Relaxed structures: NbMoRuC

In NbMoRuC, one Nb atom in 8 was replaced by V, Zr or Ta. All runs used one cell of 32 atoms, in which the atoms and the lattice relaxed.

NbMoRuC (P-6m2), relaxed in PBEsol:
{"group": "P-6m2", "cell": {"a": 3.003, "c": 13.387}, "sites": [["C", "2g", 0, 0, 0.2536], ["Mo", "2i", "2/3", "1/3", 0.341], ["Nb", "2h", "1/3", "2/3", 0.1592], ["Ru", "1d", "1/3", "2/3", 0.5], ["Ru", "1e", "2/3", "1/3", 0]]}

NbMoRuC (P-6m2), relaxed in HSE06:
{"group": "P-6m2", "cell": {"a": 3.009, "c": 13.318}, "sites": [["C", "2g", 0, 0, 0.2535], ["Mo", "2i", "2/3", "1/3", 0.3409], ["Nb", "2h", "1/3", "2/3", 0.1592], ["Ru", "1d", "1/3", "2/3", 0.5], ["Ru", "1e", "2/3", "1/3", 0]]}

V substituting for Nb in NbMoRuC (P-6m2), 1 in 8, relaxed in r2SCAN:
{"group": "P3m1", "cell": {"a": 6.022, "c": 13.415}, "sites": [["C", "1b", "1/3", "2/3", 0.2524], ["C", "1b", "1/3", "2/3", 0.7479], ["C", "3d", 0.3285, 0.1643, 0.7495], ["C", "3d", 0.3345, 0.1672, 0.2534], ["Mo", "1c", "2/3", "1/3", 0.3404], ["Mo", "1c", "2/3", "1/3", 0.6613], ["Mo", "3d", 0.167, 0.3341, 0.6595], ["Mo", "3d", 0.1674, 0.3348, 0.3415], ["Nb", "1a", 0, 0, 0.1607], ["Nb", "3d", 0.0007, 0.5003, 0.8434], ["Nb", "3d", 0.0008, 0.5004, 0.1571], ["Ru", "1a", 0, 0, 0.5005], ["Ru", "1c", "2/3", "1/3", 0.9997], ["Ru", "3d", 0.1562, 0.3124, 0.9975], ["Ru", "3d", 0.5014, 0.0029, 0.5009], ["V", "1a", 0, 0, 0.8289]]}

V substituting for Nb in NbMoRuC (P-6m2), 1 in 8, relaxed in PBEsol:
{"group": "P3m1", "cell": {"a": 5.978, "c": 13.361}, "sites": [["C", "1b", "1/3", "2/3", 0.2525], ["C", "1b", "1/3", "2/3", 0.7477], ["C", "3d", 0.3286, 0.1643, 0.7494], ["C", "3d", 0.3344, 0.1672, 0.2534], ["Mo", "1c", "2/3", "1/3", 0.3405], ["Mo", "1c", "2/3", "1/3", 0.6614], ["Mo", "3d", 0.1669, 0.3338, 0.6597], ["Mo", "3d", 0.1673, 0.3347, 0.3414], ["Nb", "1a", 0, 0, 0.1606], ["Nb", "3d", 0.0007, 0.5003, 0.1575], ["Nb", "3d", 0.0007, 0.5004, 0.8429], ["Ru", "1a", 0, 0, 0.5005], ["Ru", "1c", "2/3", "1/3", 0.9996], ["Ru", "3d", 0.1566, 0.3131, 0.9974], ["Ru", "3d", 0.5013, 0.0026, 0.5009], ["V", "1a", 0, 0, 0.8294]]}

V substituting for Nb in NbMoRuC (P-6m2), 1 in 8, relaxed in HSE06:
{"group": "P3m1", "cell": {"a": 5.988, "c": 13.303}, "sites": [["C", "1b", "1/3", "2/3", 0.2525], ["C", "1b", "1/3", "2/3", 0.7479], ["C", "3d", 0.3282, 0.1641, 0.7495], ["C", "3d", 0.3347, 0.1674, 0.2534], ["Mo", "1c", "2/3", "1/3", 0.3402], ["Mo", "1c", "2/3", "1/3", 0.6617], ["Mo", "3d", 0.1673, 0.3347, 0.6596], ["Mo", "3d", 0.1675, 0.3349, 0.3413], ["Nb", "1a", 0, 0, 0.1613], ["Nb", "3d", 0.0008, 0.5004, 0.8433], ["Nb", "3d", 0.0009, 0.5004, 0.1573], ["Ru", "1a", 0, 0, 0.5005], ["Ru", "1c", "2/3", "1/3", 0.9997], ["Ru", "3d", 0.1555, 0.3109, 0.9975], ["Ru", "3d", 0.5016, 0.0031, 0.501], ["V", "1a", 0, 0, 0.8278]]}

Zr substituting for Nb in NbMoRuC (P-6m2), 1 in 8, relaxed in r2SCAN:
{"group": "P3m1", "cell": {"a": 6.067, "c": 13.461}, "sites": [["C", "1b", "1/3", "2/3", 0.2544], ["C", "1b", "1/3", "2/3", 0.7446], ["C", "3d", 0.3321, 0.166, 0.2536], ["C", "3d", 0.3334, 0.1667, 0.745], ["Mo", "1c", "2/3", "1/3", 0.3417], ["Mo", "1c", "2/3", "1/3", 0.6566], ["Mo", "3d", 0.1655, 0.3311, 0.658], ["Mo", "3d", 0.1663, 0.3325, 0.341], ["Nb", "1a", 0, 0, 0.1572], ["Nb", "3d", 0.5001, 0.0003, 0.1601], ["Nb", "3d", 0.5004, 0.0007, 0.8386], ["Ru", "1a", 0, 0, 0.4999], ["Ru", "1c", "2/3", "1/3", 0.9995], ["Ru", "3d", 0.0006, 0.5003, 0.4992], ["Ru", "3d", 0.1779, 0.3558, 0.0024], ["Zr", "1a", 0, 0, 0.8521]]}

Zr substituting for Nb in NbMoRuC (P-6m2), 1 in 8, relaxed in PBEsol:
{"group": "P3m1", "cell": {"a": 6.02, "c": 13.408}, "sites": [["C", "1b", "1/3", "2/3", 0.2544], ["C", "1b", "1/3", "2/3", 0.7447], ["C", "3d", 0.3322, 0.1661, 0.2537], ["C", "3d", 0.3333, 0.1667, 0.745], ["Mo", "1c", "2/3", "1/3", 0.3415], ["Mo", "1c", "2/3", "1/3", 0.6569], ["Mo", "3d", 0.1657, 0.3314, 0.6581], ["Mo", "3d", 0.1663, 0.3326, 0.3409], ["Nb", "1a", 0, 0, 0.1577], ["Nb", "3d", 0.5001, 0.0002, 0.1603], ["Nb", "3d", 0.5004, 0.0008, 0.8386], ["Ru", "1a", 0, 0, 0.4999], ["Ru", "1c", "2/3", "1/3", 0.9996], ["Ru", "3d", 0.0008, 0.5004, 0.4992], ["Ru", "3d", 0.1773, 0.3546, 0.0024], ["Zr", "1a", 0, 0, 0.8511]]}

Zr substituting for Nb in NbMoRuC (P-6m2), 1 in 8, relaxed in HSE06:
{"group": "P3m1", "cell": {"a": 6.034, "c": 13.345}, "sites": [["C", "1b", "1/3", "2/3", 0.2545], ["C", "1b", "1/3", "2/3", 0.7445], ["C", "3d", 0.3319, 0.166, 0.2537], ["C", "3d", 0.3328, 0.1664, 0.745], ["Mo", "1c", "2/3", "1/3", 0.3415], ["Mo", "1c", "2/3", "1/3", 0.6568], ["Mo", "3d", 0.1654, 0.3308, 0.6581], ["Mo", "3d", 0.1663, 0.3326, 0.3409], ["Nb", "1a", 0, 0, 0.1576], ["Nb", "3d", 0.5002, 0.0003, 0.1604], ["Nb", "3d", 0.5004, 0.0008, 0.8382], ["Ru", "1a", 0, 0, 0.5], ["Ru", "1c", "2/3", "1/3", 0.9997], ["Ru", "3d", 0.0001, 0.5, 0.4991], ["Ru", "3d", 0.1786, 0.3573, 0.0022], ["Zr", "1a", 0, 0, 0.8525]]}

Ta substituting for Nb in NbMoRuC (P-6m2), 1 in 8, relaxed in r2SCAN:
{"group": "P3m1", "cell": {"a": 6.05, "c": 13.437}, "sites": [["C", "1b", "1/3", "2/3", 0.2534], ["C", "1b", "1/3", "2/3", 0.7465], ["C", "3d", 0.3321, 0.166, 0.7468], ["C", "3d", 0.3335, 0.1668, 0.2536], ["Mo", "1c", "2/3", "1/3", 0.3409], ["Mo", "1c", "2/3", "1/3", 0.6595], ["Mo", "3d", 0.1668, 0.3337, 0.3411], ["Mo", "3d", 0.167, 0.334, 0.6587], ["Nb", "1a", 0, 0, 0.1594], ["Nb", "3d", 0, 0.5, 0.1588], ["Nb", "3d", 0.0003, 0.5002, 0.8412], ["Ru", "1a", 0, 0, 0.5], ["Ru", "1c", "2/3", "1/3", 0.0001], ["Ru", "3d", 0.1652, 0.3303, 0.9995], ["Ru", "3d", 0.5002, 0.0003, 0.5], ["Ta", "1a", 0, 0, 0.8413]]}

Ta substituting for Nb in NbMoRuC (P-6m2), 1 in 8, relaxed in PBEsol:
{"group": "P3m1", "cell": {"a": 6.006, "c": 13.386}, "sites": [["C", "1b", "1/3", "2/3", 0.2535], ["C", "1b", "1/3", "2/3", 0.7463], ["C", "3d", 0.3323, 0.1661, 0.7466], ["C", "3d", 0.3334, 0.1667, 0.2537], ["Mo", "1c", "2/3", "1/3", 0.3409], ["Mo", "1c", "2/3", "1/3", 0.6595], ["Mo", "3d", 0.1668, 0.3336, 0.341], ["Mo", "3d", 0.1669, 0.3338, 0.6588], ["Nb", "1a", 0, 0, 0.1596], ["Nb", "3d", 0.0002, 0.5001, 0.8408], ["Nb", "3d", 0.5, 0, 0.1591], ["Ru", "1a", 0, 0, 0.5], ["Ru", "1c", "2/3", "1/3", 0.0001], ["Ru", "3d", 0.1653, 0.3306, 0.9996], ["Ru", "3d", 0.5002, 0.0003, 0.4999], ["Ta", "1a", 0, 0, 0.8413]]}

Ta substituting for Nb in NbMoRuC (P-6m2), 1 in 8, relaxed in HSE06:
{"group": "P3m1", "cell": {"a": 6.02, "c": 13.318}, "sites": [["C", "1b", "1/3", "2/3", 0.2534], ["C", "1b", "1/3", "2/3", 0.7464], ["C", "3d", 0.3325, 0.1662, 0.7466], ["C", "3d", 0.3336, 0.1668, 0.2536], ["Mo", "1c", "2/3", "1/3", 0.3408], ["Mo", "1c", "2/3", "1/3", 0.6595], ["Mo", "3d", 0.1668, 0.3337, 0.3409], ["Mo", "3d", 0.1669, 0.3338, 0.6588], ["Nb", "1a", 0, 0, 0.1597], ["Nb", "3d", 0.0002, 0.5001, 0.8409], ["Nb", "3d", 0.5, 0, 0.1591], ["Ru", "1a", 0, 0, 0.5], ["Ru", "1c", "2/3", "1/3", 0.0001], ["Ru", "3d", 0.165, 0.3301, 0.9997], ["Ru", "3d", 0.5002, 0.0004, 0.4999], ["Ta", "1a", 0, 0, 0.8416]]}
